Relaxed structures: ZnCd3Te4

In ZnCd3Te4, every Cd atom was replaced by Mg, Mn or Hg. Each began in the structure of ZnCd3Te4, and the atoms and the lattice relaxed within its symmetry.

ZnCd3Te4 (P-43m), relaxed in PBEsol (GPAW):
{"group": "P-43m", "cell": {"a": 6.365}, "sites": [["Cd", "3d", 0, 0, 0.5], ["Te", "4e", 0.2602, 0.2602, 0.7398], ["Zn", "1b", 0.5, 0.5, 0.5]]}

ZnCd3Te4 (P-43m), relaxed in r2SCAN+rVV10 (VASP):
{"group": "P-43m", "cell": {"a": 6.413}, "sites": [["Cd", "3d", 0, 0, 0.5], ["Te", "4e", 0.2608, 0.2608, 0.7392], ["Zn", "1b", 0.5, 0.5, 0.5]]}

Mg3ZnTe4 (P-43m), relaxed in LDA (VASP):
{"group": "P-43m", "cell": {"a": 6.29}, "sites": [["Mg", "3d", 0, 0, 0.5], ["Te", "4e", 0.259, 0.259, 0.741], ["Zn", "1b", 0.5, 0.5, 0.5]]}

Mn3ZnTe4 (P-43m), spin-polarized, relaxed in PBEsol (GPAW):
{"group": "P-43m", "cell": {"a": 6.195}, "sites": [["Mn", "3d", 0, 0, 0.5], ["Te", "4e", 0.2536, 0.2536, 0.7464], ["Zn", "1b", 0.5, 0.5, 0.5]]}

Mn3ZnTe4 (P-43m), spin-polarized, relaxed in LDA (VASP):
{"group": "P-43m", "cell": {"a": 6.078}, "sites": [["Mn", "3d", 0, 0, 0.5], ["Te", "4e", 0.2517, 0.2517, 0.7483], ["Zn", "1b", 0.5, 0.5, 0.5]]}

Mn3ZnTe4 (P-43m), spin-polarized, relaxed in r2SCAN+rVV10 (VASP):
{"group": "P-43m", "cell": {"a": 6.275}, "sites": [["Mn", "3d", 0, 0, 0.5], ["Te", "4e", 0.2553, 0.2553, 0.7447], ["Zn", "1b", 0.5, 0.5, 0.5]]}

ZnHg3Te4 (P-43m), relaxed in LDA (VASP):
{"group": "P-43m", "cell": {"a": 6.339}, "sites": [["Hg", "3d", 0, 0, 0.5], ["Te", "4e", 0.2612, 0.2612, 0.7388], ["Zn", "1b", 0.5, 0.5, 0.5]]}

Mn3ZnTe4 (P-43m), held on the lattice of ZnCd3Te4, spin-polarized, relaxed in r2SCAN (VASP):
{"group": "P-43m", "cell": {"a": 6.45}, "sites": [["Mn", "3d", 0, 0, 0.5], ["Te", "4e", 0.2553, 0.2553, 0.7447], ["Zn", "1b", 0.5, 0.5, 0.5]]}

Mn3ZnTe4 (P-43m), held on the lattice of ZnCd3Te4, spin-polarized, relaxed in PBEsol (GPAW):
{"group": "P-43m", "cell": {"a": 6.365}, "sites": [["Mn", "3d", 0, 0, 0.5], ["Te", "4e", 0.2536, 0.2536, 0.7464], ["Zn", "1b", 0.5, 0.5, 0.5]]}

Mn3ZnTe4 (P-43m), held on the lattice of ZnCd3Te4, spin-polarized, relaxed in LDA (VASP):
{"group": "P-43m", "cell": {"a": 6.321}, "sites": [["Mn", "3d", 0, 0, 0.5], ["Te", "4e", 0.2527, 0.2527, 0.7473], ["Zn", "1b", 0.5, 0.5, 0.5]]}
